Relaxed structures: In2AlSb2As

The amount of Cd in In2AlSb2As was varied, by putting it in place of one In atom (next to 3 As and 1 Sb) in cells of 24 and 12 atoms. In each cell the atoms and the lattice relaxed.

In2AlSb2As (P3m1), relaxed in PBE+D3(BJ) (SIESTA):
{"group": "P3m1", "cell": {"a": 4.446, "c": 10.876}, "sites": [["Al", "1a", 0, 0, 0.6553], ["As", "1a", 0, 0, 0.4285], ["In", "1b", "1/3", "2/3", 0.992], ["In", "1c", "2/3", "1/3", 0.3516], ["Sb", "1b", "1/3", "2/3", 0.7315], ["Sb", "1c", "2/3", "1/3", 0.0911]]}

Cd substituting for In (next to 3 As and 1 Sb) in In2AlSb2As (P3m1), 12.5% Cd, relaxed in PBEsol (VASP):
{"group": "P3m1", "cell": {"a": 8.798, "c": 10.886}, "sites": [["Al", "1c", "2/3", "1/3", 0.6509], ["Al", "3d", 0.1682, 0.3365, 0.6508], ["As", "1c", "2/3", "1/3", 0.4256], ["As", "3d", 0.1655, 0.331, 0.4268], ["Cd", "1a", 0, 0, 0.3556], ["In", "1b", "1/3", "2/3", 0.9943], ["In", "3d", 0.0046, 0.5023, 0.3557], ["In", "3d", 0.3289, 0.1644, 0.9877], ["Sb", "1a", 0, 0, 0.0983], ["Sb", "1b", "1/3", "2/3", 0.7374], ["Sb", "3d", 0.333, 0.1665, 0.7305], ["Sb", "3d", 0.5016, 0.0033, 0.0945]]}

Cd substituting for In (next to 3 As and 1 Sb) in In2AlSb2As (P3m1), 12.5% Cd, relaxed in r2SCAN (VASP):
{"group": "P3m1", "cell": {"a": 8.835, "c": 10.939}, "sites": [["Al", "1c", "2/3", "1/3", 0.6505], ["Al", "3d", 0.1681, 0.3362, 0.6507], ["As", "1c", "2/3", "1/3", 0.4265], ["As", "3d", 0.1661, 0.3322, 0.4282], ["Cd", "1a", 0, 0, 0.3553], ["In", "1b", "1/3", "2/3", 0.9936], ["In", "3d", 0.0046, 0.5023, 0.3558], ["In", "3d", 0.3294, 0.1647, 0.9874], ["Sb", "1a", 0, 0, 0.0969], ["Sb", "1b", "1/3", "2/3", 0.7368], ["Sb", "3d", 0.3333, 0.1667, 0.7303], ["Sb", "3d", 0.5014, 0.0028, 0.0943]]}

Cd substituting for In (next to 3 As and 1 Sb) in In2AlSb2As (P3m1), 12.5% Cd, relaxed in PBE+D3(BJ) (SIESTA):
{"group": "P3m1", "cell": {"a": 8.827, "c": 10.951}, "sites": [["Al", "1c", "2/3", "1/3", 0.6519], ["Al", "3d", 0.1682, 0.3364, 0.6513], ["As", "1c", "2/3", "1/3", 0.4272], ["As", "3d", 0.1654, 0.3307, 0.428], ["Cd", "1a", 0, 0, 0.3574], ["In", "1b", "1/3", "2/3", 0.9927], ["In", "3d", 0.0045, 0.5023, 0.3557], ["In", "3d", 0.3281, 0.164, 0.9863], ["Sb", "1a", 0, 0, 0.0998], ["Sb", "1b", "1/3", "2/3", 0.7357], ["Sb", "3d", 0.3329, 0.1664, 0.729], ["Sb", "3d", 0.5018, 0.0035, 0.0947]]}

Cd substituting for In (next to 3 As and 1 Sb) in In2AlSb2As (P3m1), 25% Cd, spin-polarized, relaxed in PBEsol (VASP):
12
Lattice="4.3818 0 0 -2.1909 3.7947 0 0 0 21.9162" pbc="T T T"
Sb 0 2.53 1.101
Cd 0 2.53 3.965
As 2.191 1.265 4.685
Al 2.191 1.265 7.094
Sb 0 0 8.035
In 0 0 10.82
Sb 0 2.53 11.976
In 0 2.53 14.794
As 2.191 1.265 15.639
Al 2.191 1.265 18.098
Sb 0 0 18.977
In 0 0 21.792

Cd substituting for In (next to 3 As and 1 Sb) in In2AlSb2As (P3m1), 25% Cd, spin-polarized, relaxed in r2SCAN (VASP):
12
Lattice="4.4005 0 0 -2.2003 3.8109 0 0 0 22.0406" pbc="T T T"
Sb 0 2.541 1.085
Cd 0 2.541 3.983
As 2.2 1.27 4.75
Al 2.2 1.27 7.153
Sb 0 0 8.092
In 0 0 10.89
Sb 0 2.541 12.046
In 0 2.541 14.876
As 2.2 1.27 15.73
Al 2.2 1.27 18.188
Sb 0 0 19.067
In 0 0 21.896

Cd substituting for In (next to 3 As and 1 Sb) in In2AlSb2As (P3m1), 25% Cd, spin-polarized, relaxed in PBE+D3(BJ) (SIESTA):
12
Lattice="4.3948 0 0 -2.1974 3.806 0 0 0 22.015" pbc="T T T"
Sb 0 2.537 1.128
Cd 0 2.537 4.003
As 2.197 1.269 4.704
Al 2.197 1.269 7.121
Sb 0 0 8.038
In 0 0 10.843
Sb 0 2.537 12.026
In 0 2.537 14.861
As 2.197 1.269 15.728
Al 2.197 1.269 18.195
Sb 0 0 19.055
In 0 0 21.89
